Relaxed structures: ZnMnS2

The amount of Cu in ZnMnS2 was varied, by putting it in place of one Mn atom (site 2 of 2) in cells of 32 and 16 atoms. In each cell the atoms and the lattice relaxed.

Cu substituting for Mn (site 2 of 2) in ZnMnS2 (P3m1), 12.5% Cu, spin-polarized, relaxed in PBE (Quantum ESPRESSO):
{"group": "P3m1", "cell": {"a": 7.746, "c": 12.759}, "sites": [["Cu", "1a", 0, 0, 0.5031], ["Mn", "1c", "2/3", "1/3", 0.2485], ["Mn", "3d", 0.005, 0.5025, 0.5032], ["Mn", "3d", 0.1658, 0.3315, 0.2536], ["S", "1a", 0, 0, 0.1821], ["S", "1a", 0, 0, 0.6868], ["S", "1c", "2/3", "1/3", 0.4375], ["S", "1c", "2/3", "1/3", 0.9379], ["S", "3d", 0.0007, 0.5003, 0.6916], ["S", "3d", 0.0019, 0.5009, 0.1834], ["S", "3d", 0.1622, 0.3245, 0.4402], ["S", "3d", 0.1666, 0.3332, 0.9374], ["Zn", "1a", 0, 0, 0.9967], ["Zn", "1c", "2/3", "1/3", 0.7515], ["Zn", "3d", 0.0008, 0.5004, 0.9969], ["Zn", "3d", 0.1637, 0.3273, 0.7511]]}

Cu substituting for Mn (site 2 of 2) in ZnMnS2 (P3m1), 25% Cu, spin-polarized, relaxed in PBE (Quantum ESPRESSO):
16
Lattice="3.8598 0 0 -1.9299 3.3426 0 0 0 25.3541" pbc="T T T"
Zn 1.93 1.114 0.113
S 1.93 1.114 2.459
Mn 0 0 3.367
S 0 0 5.629
Cu 1.93 1.114 6.296
S 1.93 1.114 8.626
Zn 0 0 9.348
S 0 0 11.769
Zn 1.93 1.114 12.484
S 1.93 1.114 14.905
Mn 0 0 15.764
S 0 0 18.199
Mn 1.93 1.114 19.117
S 1.93 1.114 21.515
Zn 0 0 22.329
S 0 0 24.673
